Relaxed structures: Ti3Pt

In Ti3Pt, one Pt atom in 8 was replaced by Er or Lu. All runs used one cell of 32 atoms, in which the atoms and the lattice relaxed.

Ti3Pt (Pm-3n), relaxed in r2SCAN+SOC:
{"group": "Pm-3n", "cell": {"a": 5.018}, "sites": [["Pt", "2a", 0, 0, 0], ["Ti", "6d", 0, 0.25, 0.5]]}

Lu substituting for Pt in Ti3Pt (Pm-3n), 1 in 8, relaxed in r2SCAN:
{"group": "Im-3", "cell": {"a": 10.135}, "sites": [["Lu", "2a", 0, 0, 0], ["Pt", "6b", 0, 0, 0.5], ["Pt", "8c", 0.25, 0.25, 0.25], ["Ti", "24g", 0, 0.1293, 0.2626], ["Ti", "24g", 0, 0.3744, 0.2507]]}

Lu substituting for Pt in Ti3Pt (Pm-3n), 1 in 8, relaxed in PBEsol:
{"group": "Im-3", "cell": {"a": 10.044}, "sites": [["Lu", "2a", 0, 0, 0], ["Pt", "6b", 0, 0, 0.5], ["Pt", "8c", 0.25, 0.25, 0.25], ["Ti", "24g", 0, 0.1293, 0.2613], ["Ti", "24g", 0, 0.3747, 0.2508]]}

Lu substituting for Pt in Ti3Pt (Pm-3n), 1 in 8, relaxed in r2SCAN+SOC:
{"group": "Im-3", "cell": {"a": 10.126}, "sites": [["Lu", "2a", 0, 0, 0], ["Pt", "6b", 0, 0, 0.5], ["Pt", "8c", 0.25, 0.25, 0.25], ["Ti", "24g", 0, 0.1293, 0.2624], ["Ti", "24g", 0, 0.3744, 0.2507]]}
